Relaxed structures: CuPS4

In CuPS4, a fraction x of the P atoms was replaced by Sb. Every composition used one cell of 12 atoms with 2 of these sites, and the atoms and the lattice relaxed.

CuPS4 (P-1), relaxed in rVV10 (our DFT code):
{"group": "P-1", "cell": {"a": 5.445, "b": 7.567, "c": 7.624, "alpha": 72.81, "beta": 77.53, "gamma": 77.29}, "sites": [["Cu", "1a", 0, 0, 0], ["Cu", "1h", 0.5, 0.5, 0.5], ["P", "2i", 0.25, 0.7501, 0.75], ["S", "2i", 0.0568, 0.2711, 0.0356], ["S", "2i", 0.1701, 0.7393, 0.5009], ["S", "2i", 0.3296, 0, 0.7636], ["S", "2i", 0.4435, 0.4675, 0.229]]}

CuPS4 (P-1), relaxed in r2SCAN+D4 (our DFT code):
{"group": "P-1", "cell": {"a": 5.57, "b": 7.549, "c": 7.569, "alpha": 73.45, "beta": 76.53, "gamma": 76.43}, "sites": [["Cu", "1a", 0, 0, 0], ["Cu", "1h", 0.5, 0.5, 0.5], ["P", "2i", 0.2499, 0.7484, 0.7516], ["S", "2i", 0.0501, 0.2689, 0.0344], ["S", "2i", 0.1762, 0.7351, 0.5048], ["S", "2i", 0.3238, 0.9953, 0.766], ["S", "2i", 0.4503, 0.4669, 0.231]]}

CuPS4 (P-1), relaxed in HSE06+D3(BJ) (our DFT code):
{"group": "P-1", "cell": {"a": 5.352, "b": 7.454, "c": 7.475, "alpha": 73.19, "beta": 77.02, "gamma": 76.95}, "sites": [["Cu", "1a", 0, 0, 0], ["Cu", "1h", 0.5, 0.5, 0.5], ["P", "2i", 0.2499, 0.7484, 0.7516], ["S", "2i", 0.0576, 0.2705, 0.0323], ["S", "2i", 0.1677, 0.7366, 0.5036], ["S", "2i", 0.3321, 0.9967, 0.7642], ["S", "2i", 0.4427, 0.4687, 0.2296]]}

CuPS4 (P-1), relaxed in LDA (SIESTA):
{"group": "P-1", "cell": {"a": 5.278, "b": 7.186, "c": 7.322, "alpha": 70.6, "beta": 79.68, "gamma": 79.23}, "sites": [["Cu", "1a", 0, 0, 0], ["Cu", "1h", 0.5, 0.5, 0.5], ["P", "2i", 0.2497, 0.7513, 0.7491], ["S", "2i", 0.0653, 0.2806, 0.0363], ["S", "2i", 0.1632, 0.7413, 0.4896], ["S", "2i", 0.3368, 0.0122, 0.7659], ["S", "2i", 0.4376, 0.4721, 0.219]]}

Cu2SbPS8 (C2), relaxed in rVV10 (our DFT code):
{"group": "C2", "cell": {"a": 12.449, "b": 8.851, "c": 5.518, "beta": 102.17}, "sites": [["Cu", "4c", 0.2413, 0.7489, 0.7427], ["P", "2b", 0, 0.7482, 0.5], ["S", "4c", 0.0879, 0.8659, 0.8007], ["S", "4c", 0.113, 0.1246, 0.3414], ["S", "4c", 0.1306, 0.6291, 0.4195], ["S", "4c", 0.1621, 0.38, 0.9316], ["Sb", "2a", 0, 0.2548, 0]]}

Cu2SbPS8 (C2), relaxed in r2SCAN+D4 (our DFT code):
{"group": "C2", "cell": {"a": 12.338, "b": 8.803, "c": 5.683, "beta": 103.81}, "sites": [["Cu", "4c", 0.2414, 0.2494, 0.244], ["P", "2a", 0, 0.2505, 0], ["S", "4c", 0.0891, 0.3656, 0.2942], ["S", "4c", 0.1145, 0.6244, 0.8312], ["S", "4c", 0.1305, 0.1333, 0.9279], ["S", "4c", 0.1595, 0.8764, 0.4377], ["Sb", "2b", 0, 0.7514, 0.5]]}

Cu2SbPS8 (C2), relaxed in HSE06+D3(BJ) (our DFT code):
{"group": "C2", "cell": {"a": 12.195, "b": 8.642, "c": 5.46, "beta": 103.14}, "sites": [["Cu", "4c", 0.2416, 0.2492, 0.2436], ["P", "2a", 0, 0.2506, 0], ["S", "4c", 0.0897, 0.3666, 0.3029], ["S", "4c", 0.1138, 0.6226, 0.8395], ["S", "4c", 0.1306, 0.1324, 0.9183], ["S", "4c", 0.1593, 0.878, 0.4283], ["Sb", "2b", 0, 0.7518, 0.5]]}

Cu2SbPS8 (C2), relaxed in LDA (SIESTA):
{"group": "C2", "cell": {"a": 12.112, "b": 8.113, "c": 5.333, "beta": 99.52}, "sites": [["Cu", "4c", 0.2406, 0.7452, 0.7465], ["P", "2b", 0, 0.7458, 0.5], ["S", "4c", 0.0846, 0.8728, 0.8082], ["S", "4c", 0.1082, 0.1223, 0.3511], ["S", "4c", 0.1353, 0.6191, 0.4113], ["S", "4c", 0.1715, 0.3859, 0.9179], ["Sb", "2a", 0, 0.2635, 0]]}

CuSbS4 (C2/c), relaxed in rVV10 (our DFT code) (doubtful: two programs disagree under rVV10):
{"group": "C2/c", "cell": {"a": 12.684, "b": 8.711, "c": 5.609, "beta": 98.66}, "sites": [["Cu", "4d", 0.25, 0.25, 0.5], ["S", "8f", 0.1038, 0.1275, 0.5894], ["S", "8f", 0.1596, 0.3794, 0.1791], ["Sb", "4e", 0, 0.251, 0.25]]}

CuSbS4 (C2/c), relaxed in r2SCAN+D4 (our DFT code):
{"group": "C2/c", "cell": {"a": 12.522, "b": 8.588, "c": 5.82, "beta": 100.29}, "sites": [["Cu", "4d", 0.25, 0.25, 0.5], ["S", "8f", 0.1042, 0.127, 0.5779], ["S", "8f", 0.1586, 0.3755, 0.1882], ["Sb", "4e", 0, 0.2479, 0.25]]}

CuSbS4 (C2/c), relaxed in HSE06+D3(BJ) (our DFT code):
{"group": "C2/c", "cell": {"a": 12.39, "b": 8.331, "c": 5.616, "beta": 99.83}, "sites": [["Cu", "4d", 0.25, 0.25, 0.5], ["S", "8f", 0.1041, 0.1263, 0.5888], ["S", "8f", 0.1586, 0.3763, 0.1776], ["Sb", "4e", 0, 0.247, 0.25]]}

CuSbS4 (C2/c), relaxed in LDA (SIESTA):
{"group": "C2/c", "cell": {"a": 12.425, "b": 7.876, "c": 5.412, "beta": 96.16}, "sites": [["Cu", "4d", 0.25, 0.25, 0.5], ["S", "8f", 0.1013, 0.1256, 0.6077], ["S", "8f", 0.1661, 0.385, 0.1644], ["Sb", "4e", 0, 0.2509, 0.25]]}
